Relaxed structures: In4TeSeS2

In a sheet of In4TeSeS2, every In atom was replaced by Al or Ga. Each began in the structure of In4TeSeS2, and the atoms and the in-plane lattice relaxed within its symmetry.

A sheet of In4TeSeS2, relaxed in r2SCAN (VASP):
8
Lattice="4.0383 0 0 0 6.9523 0 0 0 18.6293" pbc="T T F"
Se 2.019 3.313 6.523
S 0 6.791 6.71
In 0 2.142 7.796
In 2.019 5.653 7.794
In 0 2.192 10.595
In 2.019 5.588 10.59
S 2.019 3.309 11.674
Te 0 6.782 12.137

A sheet of In4TeSeS2, relaxed in PBEsol (VASP):
8
Lattice="3.9958 0 0 0 6.882 0 0 0 18.6293" pbc="T T F"
Se 1.998 3.275 6.516
S 0 6.721 6.7
In 0 2.117 7.812
In 1.998 5.593 7.803
In 0 2.174 10.588
In 1.998 5.535 10.575
S 1.998 3.281 11.689
Te 0 6.715 12.137

A sheet of In4TeSeS2, relaxed in LDA (GPAW):
8
Lattice="3.9398 0 0 0 6.7828 0 0 0 18.6293" pbc="T T F"
Se 1.97 3.229 6.546
S 0 6.627 6.722
In 0 2.091 7.837
In 1.97 5.514 7.824
In 0 2.137 10.569
In 1.97 5.456 10.552
S 1.97 3.232 11.667
Te 0 6.613 12.102

A sheet of In4TeSeS2, relaxed in r2SCAN+D3(BJ) (VASP):
8
Lattice="4.017 0 0 0 6.9144 0 0 0 18.6293" pbc="T T F"
Se 2.008 3.292 6.522
S 0 6.754 6.703
In 0 2.128 7.804
In 2.008 5.622 7.795
In 0 2.18 10.594
In 2.008 5.561 10.583
S 2.008 3.294 11.678
Te 0 6.744 12.141

A sheet of In4TeSeS2, relaxed in WC (SIESTA):
8
Lattice="4.0238 0 0 0 6.9239 0 0 0 18.6293" pbc="T T F"
Se 2.012 3.298 6.495
S 0 6.765 6.671
In 0 2.133 7.809
In 2.012 5.631 7.8
In 0 2.186 10.593
In 2.012 5.562 10.58
S 2.012 3.297 11.722
Te 0 6.752 12.149

A sheet of Al4TeSeS2, relaxed in r2SCAN (VASP):
8
Lattice="3.7533 0 0 0 6.4548 0 0 0 18.2144" pbc="T T F"
Se 1.877 3.076 6.544
S 0 6.305 6.73
Al 0 1.976 7.69
Al 1.877 5.262 7.69
Al 0 2.065 10.268
Al 1.877 5.161 10.268
S 1.877 3.07 11.222
Te 0 6.298 11.7

A sheet of Al4TeSeS2, relaxed in PBEsol (VASP):
8
Lattice="3.7199 0 0 0 6.3931 0 0 0 18.2144" pbc="T T F"
Se 1.86 3.046 6.508
S 0 6.246 6.695
Al 0 1.96 7.695
Al 1.86 5.211 7.688
Al 0 2.041 10.272
Al 1.86 5.114 10.265
S 1.86 3.041 11.261
Te 0 6.235 11.729

A sheet of Al4TeSeS2, relaxed in LDA (GPAW):
8
Lattice="3.6924 0 0 0 6.3458 0 0 0 18.2144" pbc="T T F"
Se 1.846 3.022 6.529
S 0 6.199 6.712
Al 0 1.946 7.707
Al 1.846 5.17 7.697
Al 0 2.026 10.264
Al 1.846 5.079 10.253
S 1.846 3.02 11.247
Te 0 6.189 11.703

A sheet of Al4TeSeS2, relaxed in r2SCAN+D3(BJ) (VASP):
8
Lattice="3.7385 0 0 0 6.4277 0 0 0 18.2144" pbc="T T F"
Se 1.869 3.063 6.545
S 0 6.278 6.729
Al 0 1.967 7.695
Al 1.869 5.24 7.693
Al 0 2.054 10.266
Al 1.869 5.141 10.264
S 1.869 3.057 11.222
Te 0 6.271 11.7

A sheet of Al4TeSeS2, relaxed in WC (SIESTA):
8
Lattice="3.7385 0 0 0 6.4235 0 0 0 18.2144" pbc="T T F"
Se 1.869 3.06 6.491
S 0 6.274 6.671
Al 0 1.966 7.692
Al 1.869 5.236 7.689
Al 0 2.052 10.274
Al 1.869 5.139 10.27
S 1.869 3.056 11.286
Te 0 6.266 11.739

A sheet of Ga4TeSeS2, relaxed in LDA (GPAW):
8
Lattice="3.7152 0 0 0 6.3888 0 0 0 18.0593" pbc="T T F"
Se 1.858 3.042 6.524
S 0 6.243 6.687
Ga 0 1.965 7.707
Ga 1.858 5.199 7.702
Ga 0 2.023 10.12
Ga 1.858 5.127 10.112
S 1.858 3.045 11.129
Te 0 6.227 11.533

A sheet of Ga4TeSeS2, relaxed in r2SCAN+D3(BJ) (VASP):
8
Lattice="3.7507 0 0 0 6.4574 0 0 0 18.0593" pbc="T T F"
Se 1.875 3.077 6.524
S 0 6.304 6.693
Ga 0 1.974 7.685
Ga 1.875 5.259 7.702
Ga 0 2.051 10.12
Ga 1.875 5.18 10.132
S 1.875 3.079 11.107
Te 0 6.301 11.55

A sheet of Ga4TeSeS2, relaxed in WC (SIESTA):
8
Lattice="3.7711 0 0 0 6.4823 0 0 0 18.0593" pbc="T T F"
Se 1.886 3.089 6.489
S 0 6.334 6.656
Ga 0 1.988 7.688
Ga 1.886 5.281 7.693
Ga 0 2.06 10.129
Ga 1.886 5.192 10.131
S 1.886 3.088 11.16
Te 0 6.32 11.57
